Relaxed structures: Ag3Sn

One point defect at a time was put into Ag3Sn: Sn-on-Ag antisite; N interstitial. The perfect cell has 24 atoms. Its lattice was held, and the atoms relaxed.

A neutral Sn-on-Ag antisite in Ag3Sn (P63/mmc), 24-atom cell, relaxed in r2SCAN:
24
Lattice="6.0347 0 4.7821 -3.0174 5.2262 4.7821 -3.0174 -5.2262 4.7821" pbc="T T T"
Ag -1.5 -0.836 3.571
Ag 1.5 -0.843 3.557
Ag 0.026 1.709 3.596
Ag -1.495 0.883 5.944
Ag -1.551 -4.383 5.976
Sn -3.132 -1.767 5.999
Sn 3.132 -1.767 5.956
Sn 0 -1.645 5.978
Ag 4.576 0.825 6.008
Ag 1.495 0.883 6.011
Ag -2.982 3.524 5.981
Sn 0 3.49 5.978
Sn -3.038 1.682 8.294
Sn 0.021 -3.545 8.443
Ag 3.017 -3.503 8.369
Ag -4.575 -0.846 8.379
Ag -1.5 -0.843 8.398
Ag 1.5 -0.836 8.385
Ag -0.026 1.709 8.36
Sn 3.017 1.763 8.369
Ag 1.557 4.38 8.358
Ag 1.459 0.825 10.729
Ag -0.036 -1.703 10.756
Ag -1.467 0.844 10.762

A neutral Sn-on-Ag antisite in Ag3Sn (P63/mmc), 24-atom cell, relaxed in PBEsol:
24
Lattice="5.9516 0 4.7419 -2.9758 5.1543 4.7419 -2.9758 -5.1543 4.7419" pbc="T T T"
Ag -1.475 -0.831 3.549
Ag 1.478 -0.841 3.532
Ag 0.03 1.687 3.566
Ag -1.513 -4.308 5.928
Sn -3.096 -1.74 5.946
Sn 3.096 -1.74 5.908
Sn 0 -1.617 5.927
Ag -1.479 0.871 5.893
Sn 0 3.439 5.927
Ag -2.938 3.478 5.928
Ag 4.519 0.815 5.962
Ag 1.479 0.871 5.961
Sn -3 1.653 8.208
Ag 2.976 -3.454 8.298
Ag -4.51 -0.837 8.311
Ag -1.478 -0.841 8.322
Ag 1.475 -0.831 8.306
Ag -0.03 1.687 8.288
Sn 2.976 1.735 8.298
Ag 1.534 4.317 8.286
Sn 0.024 -3.501 8.388
Ag 1.432 0.815 10.635
Ag -0.038 -1.676 10.668
Ag -1.463 0.847 10.668

A neutral N interstitial in Ag3Sn (P63/mmc), 24-atom cell, relaxed in r2SCAN:
{"group": "P-1", "cell": {"a": 7.7, "b": 7.7, "c": 7.7, "alpha": 85.49, "beta": 85.49, "gamma": 85.49}, "sites": [["Ag", "2i", 0.0809, 0.7473, 0.9121], ["Ag", "2i", 0.0912, 0.9151, 0.2193], ["Ag", "2i", 0.0965, 0.2737, 0.4011], ["Ag", "2i", 0.2481, 0.0856, 0.9127], ["Ag", "2i", 0.2533, 0.4165, 0.0818], ["Ag", "2i", 0.2626, 0.582, 0.4156], ["Ag", "2i", 0.407, 0.0877, 0.2424], ["Ag", "2i", 0.4178, 0.5873, 0.7483], ["Ag", "2i", 0.4179, 0.2517, 0.5796], ["N", "1b", 0, 0, 0.5], ["Sn", "2i", 0.0876, 0.4171, 0.7483], ["Sn", "2i", 0.2576, 0.9208, 0.5852], ["Sn", "2i", 0.4178, 0.7494, 0.0844]]}

A neutral N interstitial in Ag3Sn (P63/mmc), 24-atom cell, relaxed in PBEsol:
{"group": "P-1", "cell": {"a": 7.61, "b": 7.61, "c": 7.61, "alpha": 85.27, "beta": 85.27, "gamma": 85.27}, "sites": [["Ag", "2i", 0.0855, 0.9134, 0.248], ["Ag", "2i", 0.0857, 0.7774, 0.909], ["Ag", "2i", 0.0872, 0.2431, 0.4062], ["Ag", "2i", 0.2511, 0.0877, 0.9195], ["Ag", "2i", 0.2529, 0.5801, 0.4171], ["Ag", "2i", 0.272, 0.4031, 0.094], ["Ag", "2i", 0.4138, 0.2512, 0.5818], ["Ag", "2i", 0.4172, 0.0826, 0.2525], ["Ag", "2i", 0.4178, 0.584, 0.7394], ["N", "1c", 0, 0.5, 0], ["Sn", "2i", 0.082, 0.4129, 0.7368], ["Sn", "2i", 0.2508, 0.9162, 0.5816], ["Sn", "2i", 0.4163, 0.7494, 0.087]]}
